Relaxed structures: MgZnO2

In MgZnO2, every Mg atom was replaced by Cu or Cd. Each began in the structure of MgZnO2, and the atoms and the lattice relaxed within its symmetry.

CuZnO2 (P3m1), relaxed in PBE (VASP):
{"group": "P3m1", "cell": {"a": 3.236, "c": 5.336}, "sites": [["Cu", "1a", 0, 0, 0.9962], ["O", "1a", 0, 0, 0.381], ["O", "1b", "1/3", "2/3", 0.8825], ["Zn", "1b", "1/3", "2/3", 0.5009]]}

CdZnO2 (P3m1), relaxed in PBE (VASP):
{"group": "P3m1", "cell": {"a": 3.443, "c": 5.703}, "sites": [["Cd", "1a", 0, 0, 0.0089], ["O", "1a", 0, 0, 0.4006], ["O", "1b", "1/3", "2/3", 0.8482], ["Zn", "1b", "1/3", "2/3", 0.5029]]}

CdZnO2 (P3m1), held on the lattice of MgZnO2, relaxed in PBE (VASP):
{"group": "P3m1", "cell": {"a": 3.3, "c": 5.208}, "sites": [["Cd", "1a", 0, 0, 0.0088], ["O", "1a", 0, 0, 0.4161], ["O", "1b", "1/3", "2/3", 0.8487], ["Zn", "1b", "1/3", "2/3", 0.4871]]}
